Relaxed structures: ZrTi3Si8

One point defect at a time was put into ZrTi3Si8: Ti vacancy (14-fold site); Ti vacancy (10-fold site). The perfect cell has 36 atoms. Its lattice was held, and the atoms relaxed.

ZrTi3Si8 (C222), relaxed in PBEsol (VASP):
{"group": "C222", "cell": {"a": 4.84, "b": 8.625, "c": 8.307}, "sites": [["Si", "4i", 0, 0, 0.1574], ["Si", "4j", 0, 0.5, 0.3308], ["Si", "4k", 0.25, 0.25, 0.5936], ["Si", "4k", 0.25, 0.25, 0.9145], ["Ti", "2b", 0, 0.5, 0], ["Ti", "4k", 0.25, 0.25, 0.248], ["Zr", "2d", 0, 0, 0.5]]}

A neutral Ti vacancy (14-fold site) in ZrTi3Si8 (C222), 36-atom cell, relaxed in PBEsol (VASP):
35
Lattice="0 0 8.3074 7.2599 4.3124 0 -7.2599 4.3124 0" pbc="T T T"
Ti -4.836 4.33 0.035
Ti -0.004 4.295 0.035
Si -1.215 2.143 0.696
Si 3.635 2.17 0.696
Si 1.21 6.469 0.713
Si -7.257 4.312 1.268
Si -2.42 4.312 1.317
Si 2.417 4.313 1.268
Ti -3.624 2.153 2.06
Ti 1.21 2.156 2.06
Ti -1.216 6.471 2.06
Si 4.84 4.312 2.738
Si -4.83 4.316 2.784
Si -0.01 4.309 2.784
Si 1.21 6.469 3.261
Si -1.216 2.161 3.395
Si -3.624 6.464 3.395
Zr -7.254 4.314 4.125
Zr 2.414 4.311 4.125
Zr -2.42 4.312 4.204
Si -1.229 6.485 4.93
Si 3.649 6.452 4.93
Si 1.21 2.156 4.963
Si -4.9 4.255 5.628
Si 4.84 4.312 5.585
Si 0.06 4.37 5.628
Ti -1.203 2.152 6.25
Ti 3.623 2.16 6.25
Si 2.337 4.368 6.939
Si 0.082 8.569 6.939
Si -2.42 4.312 7.002
Si -3.621 2.169 7.605
Si 1.21 2.156 7.584
Si -1.219 6.456 7.605
Ti 4.84 4.312 8.275

A neutral Ti vacancy (10-fold site) in ZrTi3Si8 (C222), 36-atom cell, relaxed in PBEsol (VASP):
{"group": "C222", "cell": {"a": 8.625, "b": 14.52, "c": 8.307}, "sites": [["Si", "4i", 0, 0, 0.1553], ["Si", "4j", 0, 0.5, 0.3369], ["Si", "4k", 0.25, 0.25, 0.5948], ["Si", "4k", 0.25, 0.25, 0.9162], ["Si", "8l", 0.0013, 0.1669, 0.328], ["Si", "8l", 0.0015, 0.3329, 0.8432], ["Si", "8l", 0.2427, 0.4224, 0.077], ["Si", "8l", 0.2498, 0.4166, 0.4011], ["Ti", "4g", 0, 0.1661, 0], ["Ti", "4k", 0.25, 0.25, 0.2436], ["Ti", "8l", 0.2482, 0.0833, 0.7482], ["Zr", "2d", 0, 0, 0.5], ["Zr", "4h", 0, 0.3329, 0.5]]}
